YCu6Sb (P4/mmm)

This crystal was built from YPd6Sb (P4/mmm) by replacing Pd by Cu.

Method
r2SCAN: meta-GGA DFT (our DFT code), gave the structure
HSE06: hybrid DFT (our DFT code), relaxed for itself
PBEsol: plane-wave DFT (our DFT code), relaxed for itself
MACE-MPA-0: machine-learned potential, relaxed for itself

Computing times, on virtual CPUs of a shared Intel Xeon server
Method | k-points | One run
r2SCAN (our DFT code) | 7×7×10 | 2.5 min on 1 CPU
r2SCAN (VASP) | 7×7×10 | not given
PBEsol (our DFT code) | 7×7×10 | 76 s on 1 CPU
HSE06 (our DFT code) | 6×6×8 | 96 s on 8 CPUs
HISS (our DFT code) | 6×6×8 | 73 s on 8 CPUs
MACE-MPA-0 | n/a | under 1 s on 1 CPU
One run is the wall time to compute the 8-atom cell from scratch, at fixed geometry with those k-points, plus any analysis of its bands, orbitals and charges, which differs between methods.

A machine-learned potential finds that this structure, once disturbed, distorts and gains at least 157 meV per atom. HSE06 tends to make a metal's bands too wide and its moments too large, so a GGA is often nearer to measurement. The density of states is a broadened average over interpolated bands, and can be 20% or more from the value at the Fermi level itself.

Structure
The crystal is tetragonal (P4/mmm). Its primitive cell in fractional coordinates:
a, b, c = 5.548, 5.548, 3.963 Å; α, β, γ = 90°, 90°, 90°
Y 0 0 0
Cu 0 0.5 0
Cu 0.5 0 0
Cu 0.2577 0.2577 0.5
Cu 0.7423 0.7423 0.5
Cu 0.7423 0.2577 0.5
Cu 0.2577 0.7423 0.5
Sb 0.5 0.5 0

Stability
At 0 K, PBEsol finds it unstable against strain. In r2SCAN it is unstable against its elements.

Properties
Property | Method and value
Formation energy (eV/atom) | r2SCAN gives 0.111, HSE06 gives 0.033, PBEsol gives 0.090, MACE-MPA-0 gives 0.068
Volume per atom (Å³) | r2SCAN gives 15.24, HSE06 gives 15.78, PBEsol gives 14.92, MACE-MPA-0 gives 15.42
Density of states at E_F (states/eV per atom) | r2SCAN gives 0.45, HSE06 gives 0.36, PBEsol gives 0.50
Highest phonon at Γ (cm⁻¹) | PBEsol gives 222, MACE-MPA-0 gives 191

It has no band gap in r2SCAN. It has none in HSE06 or HISS either.